Crystal record: Ni3Ga2Zn (P-3m1)

This crystal was built from Ni3Ga2Al (P-3m1) by replacing Al by Zn.

The geometry is from r2SCAN (our DFT code, 500 eV cutoff) under symmetry constraints. Values from the hybrid HSE06 (our DFT code) follow a separate relaxation.

Computing times, on virtual CPUs of a shared AMD EPYC server
Method | k-points | One run
r2SCAN (our DFT code) | 11×11×8 | 58 s on 1 CPU
SCAN (VASP) | 11×11×8 | not given
SCAN+rVV10 (VASP) | 11×11×8 | not given
HSE06 (our DFT code) | 9×9×7 | 60 s on 6 CPUs
One run is the wall time to compute the 6-atom cell from scratch, at fixed geometry with those k-points, plus any analysis of its bands, orbitals and charges, which differs between methods.

The properties listed below are for a state with no moment on Ni. The plasma energy is the unscreened one, from the bands' slopes on the Fermi surface, which was sampled on a fine grid of its own, and not on the k-mesh. It is not the plasmon's energy, which is shifted by transitions between bands. Among metals that have been measured, Drude fits to optical data mostly come within 10% of such values for simple and noble metals. They are up to about 40% lower for transition metals and their compounds, and lower still for strongly correlated ones. The mean over directions is a root mean square. The resistivity is only the part that phonons cause in a perfect, ordered crystal, by the Boltzmann equation with harmonic phonons and no thermal expansion. In tests, half of 74 compounds measured 1.1 to 2 times r2SCAN's value, or 1.2 to 2.1 times PBEsol's, in part from their defects. A quarter measured more, carbides often several times as much, and a few about a third less than was computed. The mean over directions is the inverse of the mean conductivity, and is near a polycrystal's value. HSE06 tends to make a metal's bands too wide and its moments too large, so a GGA is often nearer to measurement.

The crystal is trigonal (P-3m1). Its primitive cell in extended XYZ format, in Å:
6
Lattice="4.052 0 0 -2.026 3.5091 0 0 0 4.9812" pbc="T T T"
Zn 0 0 2.491
Ni 0 0 0
Ni 0 2.339 1.598
Ni 2.026 1.17 3.383
Ga 0 2.339 4.093
Ga 2.026 1.17 0.888

Formation energy (eV/atom): r2SCAN gives −0.347, HSE06 gives −0.400
Volume per atom (Å³): r2SCAN gives 11.80, HSE06 gives 11.94
Resistivity from phonons at 300 K (mean over directions), in μΩ cm: r2SCAN gives 9.66
Drude plasma energy (mean over directions), in eV: r2SCAN gives 7.00

It has no band gap in r2SCAN, and the states at the Fermi level are mainly Ni d. It has none in HSE06 either.

At 0 K, r2SCAN finds no imaginary vibration in a supercell of 192 atoms, though the machine-learned potential SevenNet-0 finds almost no stiffness against one strain.